Relaxed structures: Cd5ZnS3Se3

Biaxial strain was applied to Cd5ZnS3Se3 in the (10-10) plane. Positive strain is tensile. The atoms and the rest of the lattice relaxed, so that the only stress is the imposed one.

Cd5ZnS3Se3 (P3m1), -0.75% biaxial strain in the (10-10) plane, relaxed in r2SCAN (VASP):
{"group": "Cm", "cell": {"a": 7.307, "b": 4.152, "c": 20.544, "beta": 90.05}, "sites": [["Cd", "2a", 0.3327, 0, 0.9958], ["Cd", "2a", 0.3337, 0, 0.3359], ["Cd", "2a", 0.3339, 0, 0.6554], ["Cd", "2a", 0.4987, 0.5, 0.1731], ["Cd", "2a", 0.4989, 0.5, 0.8329], ["S", "2a", 0.3299, 0, 0.2127], ["S", "2a", 0.33, 0, 0.8726], ["S", "2a", 0.3333, 0, 0.5317], ["Se", "2a", 0.0021, 0, 0.0445], ["Se", "2a", 0.0031, 0, 0.384], ["Se", "2a", 0.0033, 0, 0.7043], ["Zn", "2a", 0.0004, 0, 0.503]]}

Cd5ZnS3Se3 (P3m1), -0.75% biaxial strain in the (10-10) plane, relaxed in PBEsol (VASP):
{"group": "Cm", "cell": {"a": 7.248, "b": 4.118, "c": 20.387, "beta": 90.04}, "sites": [["Cd", "2a", 0.3336, 0, 0.3357], ["Cd", "2a", 0.3337, 0, 0.9956], ["Cd", "2a", 0.3339, 0, 0.6553], ["Cd", "2a", 0.4996, 0.5, 0.833], ["Cd", "2a", 0.4997, 0.5, 0.173], ["S", "2a", 0.3307, 0, 0.8725], ["S", "2a", 0.3308, 0, 0.2125], ["S", "2a", 0.331, 0, 0.5318], ["Se", "2a", 0.003, 0, 0.3841], ["Se", "2a", 0.003, 0, 0.0444], ["Se", "2a", 0.0032, 0, 0.7044], ["Zn", "2a", 0.4978, 0.5, 0.5037]]}

Cd5ZnS3Se3 (P3m1), -1.5% biaxial strain in the (10-10) plane, relaxed in r2SCAN (VASP):
{"group": "Cm", "cell": {"a": 7.372, "b": 4.12, "c": 20.389, "beta": 90.08}, "sites": [["Cd", "2a", 0.3336, 0, 0.3362], ["Cd", "2a", 0.3347, 0, 0.9961], ["Cd", "2a", 0.3351, 0, 0.6556], ["Cd", "2a", 0.4988, 0.5, 0.1734], ["Cd", "2a", 0.4997, 0.5, 0.8333], ["S", "2a", 0.3276, 0, 0.2124], ["S", "2a", 0.3285, 0, 0.5314], ["S", "2a", 0.3286, 0, 0.8723], ["Se", "2a", 0.0055, 0, 0.3837], ["Se", "2a", 0.0066, 0, 0.0443], ["Se", "2a", 0.007, 0, 0.7041], ["Zn", "2a", 0.4942, 0.5, 0.5031]]}

Cd5ZnS3Se3 (P3m1), -1.5% biaxial strain in the (10-10) plane, relaxed in PBEsol (VASP):
{"group": "Cm", "cell": {"a": 7.311, "b": 4.087, "c": 20.233, "beta": 90.09}, "sites": [["Cd", "2a", 0.334, 0, 0.3359], ["Cd", "2a", 0.3342, 0, 0.9958], ["Cd", "2a", 0.3348, 0, 0.6555], ["Cd", "2a", 0.4988, 0.5, 0.1734], ["Cd", "2a", 0.4992, 0.5, 0.8334], ["S", "2a", 0.3277, 0, 0.2122], ["S", "2a", 0.3281, 0, 0.8721], ["S", "2a", 0.3288, 0, 0.5314], ["Se", "2a", 0.0059, 0, 0.3839], ["Se", "2a", 0.0062, 0, 0.0442], ["Se", "2a", 0.0067, 0, 0.7041], ["Zn", "2a", 0.4957, 0.5, 0.504]]}

Cd5ZnS3Se3 (P3m1), -2.25% biaxial strain in the (10-10) plane, relaxed in r2SCAN (VASP):
{"group": "Cm", "cell": {"a": 7.437, "b": 4.089, "c": 20.233, "beta": 90.12}, "sites": [["Cd", "2a", 0.334, 0, 0.3364], ["Cd", "2a", 0.3342, 0, 0.9964], ["Cd", "2a", 0.3359, 0, 0.656], ["Cd", "2a", 0.4976, 0.5, 0.1738], ["Cd", "2a", 0.4988, 0.5, 0.8337], ["S", "2a", 0.3242, 0, 0.212], ["S", "2a", 0.3255, 0, 0.872], ["S", "2a", 0.3282, 0, 0.5311], ["Se", "2a", 0.0086, 0, 0.3834], ["Se", "2a", 0.0088, 0, 0.044], ["Se", "2a", 0.0104, 0, 0.7038], ["Zn", "2a", 0.4939, 0.5, 0.5034]]}

Cd5ZnS3Se3 (P3m1), -2.25% biaxial strain in the (10-10) plane, relaxed in PBEsol (VASP):
{"group": "Cm", "cell": {"a": 7.376, "b": 4.056, "c": 20.079, "beta": 90.14}, "sites": [["Cd", "2a", 0.3346, 0, 0.3362], ["Cd", "2a", 0.3351, 0, 0.9961], ["Cd", "2a", 0.3359, 0, 0.6558], ["Cd", "2a", 0.498, 0.5, 0.1738], ["Cd", "2a", 0.4982, 0.5, 0.8337], ["S", "2a", 0.3247, 0, 0.2118], ["S", "2a", 0.325, 0, 0.8718], ["S", "2a", 0.3262, 0, 0.5311], ["Se", "2a", 0.0091, 0, 0.3837], ["Se", "2a", 0.0096, 0, 0.0439], ["Se", "2a", 0.0104, 0, 0.7039], ["Zn", "2a", 0.493, 0.5, 0.5043]]}

Cd5ZnS3Se3 (P3m1), -2.25% biaxial strain in the (10-10) plane, other dimensions held, relaxed in r2SCAN (VASP):
{"group": "Cm", "cell": {"a": 7.245, "b": 4.089, "c": 20.233, "beta": 90.0}, "sites": [["Cd", "2a", 0.334, 0, 0.664], ["Cd", "2a", 0.3347, 0, 0.0044], ["Cd", "2a", 0.3349, 0, 0.3449], ["Cd", "2a", 0.4986, 0.5, 0.8267], ["Cd", "2a", 0.4989, 0.5, 0.167], ["S", "2a", 0.3285, 0, 0.7875], ["S", "2a", 0.3289, 0, 0.1279], ["S", "2a", 0.3297, 0, 0.4688], ["Se", "2a", 0.0044, 0, 0.6155], ["Se", "2a", 0.0051, 0, 0.9556], ["Se", "2a", 0.0053, 0, 0.2958], ["Zn", "2a", 0.4971, 0.5, 0.4959]]}

Cd5ZnS3Se3 (P3m1), -2.25% biaxial strain in the (10-10) plane, other dimensions held, relaxed in PBEsol (VASP):
{"group": "Cm", "cell": {"a": 7.186, "b": 4.056, "c": 20.079, "beta": 90.0}, "sites": [["Cd", "2a", 0.3345, 0, 0.6643], ["Cd", "2a", 0.3349, 0, 0.0046], ["Cd", "2a", 0.335, 0, 0.3451], ["Cd", "2a", 0.4986, 0.5, 0.8266], ["Cd", "2a", 0.4987, 0.5, 0.1669], ["S", "2a", 0.3286, 0, 0.7876], ["S", "2a", 0.3286, 0, 0.1279], ["S", "2a", 0.3289, 0, 0.469], ["Se", "2a", 0.0049, 0, 0.6155], ["Se", "2a", 0.0053, 0, 0.9554], ["Se", "2a", 0.0054, 0, 0.2957], ["Zn", "2a", 0.4966, 0.5, 0.4954]]}
